Computed properties of Cd2AgAu5 (I4/mmm)

Cd2AgAu5 was built from PtAg3 (Pm-3m) by replacing 83.3% of the Ag by Au in an ordered pattern, then replacing Pt by Cd.

Our DFT code relaxed the cell in r2SCAN, with our DFT code's soft PAW datasets, plane waves to 500 eV, Gaussian smearing of 0.1 eV. A copy was also relaxed with the hybrid HSE06 (our DFT code), PBEsol (our DFT code) and the machine-learned potential PET-OMAD-S.

Computing times, on virtual CPUs of a shared AMD EPYC server
Method | k-points | One run
r2SCAN (our DFT code) | 8×8×8 | 80 s on 1 CPU
PBEsol (our DFT code) | 8×8×8 | 47 s on 1 CPU
r2SCAN+rVV10 (VASP) | 8×8×8 | not given
HSE06 (our DFT code) | 7×7×7 | 42 s on 8 CPUs
PET-OMAD-S | n/a | under 1 s on 1 CPU
One run is the wall time to compute the 8-atom cell from scratch, at fixed geometry with those k-points, plus any analysis of its bands, orbitals and charges, which differs between methods.

HSE06 tends to make a metal's bands too wide and its moments too large, so a GGA is often nearer to measurement. The density of states is a broadened average over interpolated bands, and can be 20% or more from the value at the Fermi level itself.

The crystal is tetragonal (I4/mmm). Its primitive cell in POSCAR format:
Cd2AgAu5
1.0
-4.1899 4.0996 0
-4.1899 0 -4.1899
-4.1899 -4.0996 0
Au Ag Cd
5 1 2
Direct
0 0.5 0
0.5 0 0
0 0 0.5
0 0.5 0.5
0.5 0.5 0
0.5 0.5 0.5
0 0 0
0.5 0 0.5

At 0 K, r2SCAN finds no imaginary vibration at the zone centre.

Method | Formation energy (eV/atom) | Volume per atom (Å³) | Bulk modulus (GPa) | Density of states within 0.4 eV of E_F (states/eV per atom)
r2SCAN | −0.151 | 17.99 | n/a | 0.28
HSE06 | −0.146 | 18.12 | 118 | 0.24
PBEsol | −0.136 | 17.45 | 141 | 0.30
PET-OMAD-S | −0.127 | 17.40 | 127 | n/a

It has no band gap in r2SCAN. It has none in HSE06 either.